CdInGaSe4 (I-4)

This crystal was modelled from CdIn2Se4 (I-4) by replacing 50% of the In by Ga in an ordered pattern.

How was it computed?
We optimised the atoms and lattice with plane-wave PBE, keeping the symmetry. We then ran the hybrid HSE03 on the result. For comparison we relaxed it with the machine-learned potential PET-OMAD-S and r2SCAN.

Computing times, on virtual CPUs of a shared Intel Xeon (Granite Rapids) server
Method | k-points | One run
PBE | 5×5×5 | 76 s on 1 CPU
r2SCAN | 5×5×5 | 50 s on 1 CPU
HSE03 | 3×3×3 | 3.2 min on 1 CPU
PET-OMAD-S | n/a | under 1 s on 1 CPU
One run is the wall time to compute the 7-atom cell from scratch, at fixed geometry with those k-points, plus any analysis of its bands, orbitals and charges, which differs between methods.

Where are the atoms?
The crystal is tetragonal, I-4 (No. 82), with a = 5.859 Å, c = 11.572 Å. Its sites are Se 8g (0.211, 0.254, 0.3691); Cd 2a (0, 0, 0); Ga 2b (0, 0, 1/2); In 2d (1/2, 0, 1/4). Cd has 4 Se at 2.69 Å; In has 4 Se at 2.64 Å; Ga has 4 Se at 2.46 Å.

What is known of its stability?
At 0 K, PBE finds no imaginary vibration at the zone centre.

What does the calculation predict?
Band gap (eV): PBE gives 1.12, HSE03 gives 1.80, r2SCAN gives 1.66
Formation energy (eV/atom): PBE gives −0.605, PET-OMAD-S gives −0.564, r2SCAN gives −0.744
Volume per atom (Å³): PBE gives 28.37, PET-OMAD-S gives 26.44, r2SCAN gives 27.45
Bulk modulus (GPa): PBE gives 28, PET-OMAD-S gives 32, r2SCAN gives 34
Harmonic-mean electron mass (m_e): PBE gives 0.125, r2SCAN gives 0.154
Harmonic-mean hole mass (m_e): PBE gives 0.30, r2SCAN gives 0.35
Shear modulus (GPa): PBE gives 17, PET-OMAD-S gives 18, r2SCAN gives 19

In PBE the gap is direct; the valence edge is mainly Se p.